Relaxed structures: LaAlO3

In LaAlO3, one Al atom in 8 was replaced by Ru, Ag or W. All runs used one cell of 40 atoms, in which the atoms and the lattice relaxed.

LaAlO3 (R-3c), relaxed in r2SCAN+D3(BJ)-ATM:
{"group": "R-3c", "cell": {"a": 5.356, "c": 13.082}, "sites": [["Al", "6b", 0, 0, 0], ["La", "6a", 0, 0, 0.25], ["O", "18e", 0, 0.4715, 0.75]]}

Ru substituting for Al in LaAlO3 (R-3c), 1 in 8, spin-polarized, relaxed in r2SCAN:
{"group": "R-3", "cell": {"a": 10.84, "c": 13.131}, "sites": [["Al", "3b", 0, 0, 0.5], ["Al", "9d", 0, 0.5, 0.5], ["Al", "9e", 0, 0.5, 0], ["La", "6c", 0, 0, 0.2463], ["La", "18f", 0.006, 0.502, 0.2509], ["O", "18f", 0.0041, 0.7326, 0.7448], ["O", "18f", 0.0052, 0.7732, 0.2453], ["O", "18f", 0.0582, 0.8826, 0.9146], ["O", "18f", 0.071, 0.1665, 0.4168], ["Ru", "3a", 0, 0, 0]]}

Ru substituting for Al in LaAlO3 (R-3c), 1 in 8, spin-polarized, relaxed in PBEsol:
{"group": "R-3", "cell": {"a": 10.804, "c": 13.049}, "sites": [["Al", "3b", 0, 0, 0.5], ["Al", "9d", 0, 0.5, 0.5], ["Al", "9e", 0, 0.5, 0], ["La", "6c", 0, 0, 0.2451], ["La", "18f", 0.0067, 0.5021, 0.2512], ["O", "18f", 0.0046, 0.7313, 0.7446], ["O", "18f", 0.0054, 0.775, 0.2448], ["O", "18f", 0.0554, 0.8802, 0.9153], ["O", "18f", 0.0699, 0.1667, 0.4168], ["Ru", "3a", 0, 0, 0]]}

Ru substituting for Al in LaAlO3 (R-3c), 1 in 8, spin-polarized, relaxed in r2SCAN+D3(BJ)-ATM:
{"group": "R-3", "cell": {"a": 10.816, "c": 13.102}, "sites": [["Al", "3b", 0, 0, 0.5], ["Al", "9d", 0, 0.5, 0.5], ["Al", "9e", 0, 0.5, 0], ["La", "6c", 0, 0, 0.2465], ["La", "18f", 0.0058, 0.502, 0.2509], ["O", "18f", 0.004, 0.7329, 0.7449], ["O", "18f", 0.0052, 0.7729, 0.2453], ["O", "18f", 0.0586, 0.883, 0.9146], ["O", "18f", 0.0712, 0.1665, 0.4168], ["Ru", "3a", 0, 0, 0]]}

Ag substituting for Al in LaAlO3 (R-3c), 1 in 8, spin-polarized, relaxed in r2SCAN:
{"group": "R-3", "cell": {"a": 10.887, "c": 13.209}, "sites": [["Ag", "3a", 0, 0, 0], ["Al", "3b", 0, 0, 0.5], ["Al", "9d", 0, 0.5, 0.5], ["Al", "9e", 0, 0.5, 0], ["La", "6c", 0, 0, 0.2479], ["La", "18f", 0.0081, 0.5022, 0.2509], ["O", "18f", 0.0064, 0.7315, 0.7418], ["O", "18f", 0.0075, 0.7766, 0.2439], ["O", "18f", 0.0518, 0.8738, 0.9107], ["O", "18f", 0.0719, 0.1664, 0.4171]]}

Ag substituting for Al in LaAlO3 (R-3c), 1 in 8, spin-polarized, relaxed in PBEsol:
{"group": "R-3", "cell": {"a": 10.854, "c": 13.14}, "sites": [["Ag", "3a", 0, 0, 0], ["Al", "3b", 0, 0, 0.5], ["Al", "9d", 0, 0.5, 0.5], ["Al", "9e", 0, 0.5, 0], ["La", "6c", 0, 0, 0.2469], ["La", "18f", 0.0092, 0.5022, 0.2512], ["O", "18f", 0.0074, 0.7305, 0.741], ["O", "18f", 0.008, 0.7784, 0.2432], ["O", "18f", 0.0484, 0.8708, 0.9106], ["O", "18f", 0.0714, 0.1666, 0.4171]]}

Ag substituting for Al in LaAlO3 (R-3c), 1 in 8, spin-polarized, relaxed in r2SCAN+D3(BJ)-ATM:
{"group": "R-3", "cell": {"a": 10.862, "c": 13.18}, "sites": [["Ag", "3a", 0, 0, 0], ["Al", "3b", 0, 0, 0.5], ["Al", "9d", 0, 0.5, 0.5], ["Al", "9e", 0, 0.5, 0], ["La", "6c", 0, 0, 0.2479], ["La", "18f", 0.008, 0.5022, 0.2509], ["O", "18f", 0.0063, 0.7318, 0.7419], ["O", "18f", 0.0075, 0.7762, 0.244], ["O", "18f", 0.0521, 0.8742, 0.9107], ["O", "18f", 0.0721, 0.1664, 0.4171]]}

W substituting for Al in LaAlO3 (R-3c), 1 in 8, spin-polarized, relaxed in r2SCAN:
{"group": "R-3", "cell": {"a": 10.867, "c": 13.189}, "sites": [["Al", "3b", 0, 0, 0.5], ["Al", "9d", 0, 0.5, 0.5], ["Al", "9e", 0, 0.5, 0], ["La", "6c", 0, 0, 0.2494], ["La", "18f", 0.007, 0.5026, 0.2504], ["O", "18f", 0.0051, 0.7319, 0.7432], ["O", "18f", 0.0067, 0.775, 0.2445], ["O", "18f", 0.0572, 0.88, 0.913], ["O", "18f", 0.0718, 0.1663, 0.417], ["W", "3a", 0, 0, 0]]}

W substituting for Al in LaAlO3 (R-3c), 1 in 8, spin-polarized, relaxed in PBEsol:
{"group": "R-3", "cell": {"a": 10.828, "c": 13.111}, "sites": [["Al", "3b", 0, 0, 0.5], ["Al", "9d", 0, 0.5, 0.5], ["Al", "9e", 0, 0.5, 0], ["La", "6c", 0, 0, 0.2488], ["La", "18f", 0.0076, 0.5027, 0.2507], ["O", "18f", 0.0057, 0.731, 0.7429], ["O", "18f", 0.0069, 0.7765, 0.2438], ["O", "18f", 0.0549, 0.8783, 0.9137], ["O", "18f", 0.0713, 0.1664, 0.417], ["W", "3a", 0, 0, 0]]}

W substituting for Al in LaAlO3 (R-3c), 1 in 8, spin-polarized, relaxed in r2SCAN+D3(BJ)-ATM:
{"group": "R-3", "cell": {"a": 10.843, "c": 13.159}, "sites": [["Al", "3b", 0, 0, 0.5], ["Al", "9d", 0, 0.5, 0.5], ["Al", "9e", 0, 0.5, 0], ["La", "6c", 0, 0, 0.2494], ["La", "18f", 0.007, 0.5026, 0.2504], ["O", "18f", 0.005, 0.7323, 0.7433], ["O", "18f", 0.0067, 0.7747, 0.2445], ["O", "18f", 0.0576, 0.8803, 0.913], ["O", "18f", 0.0721, 0.1663, 0.417], ["W", "3a", 0, 0, 0]]}
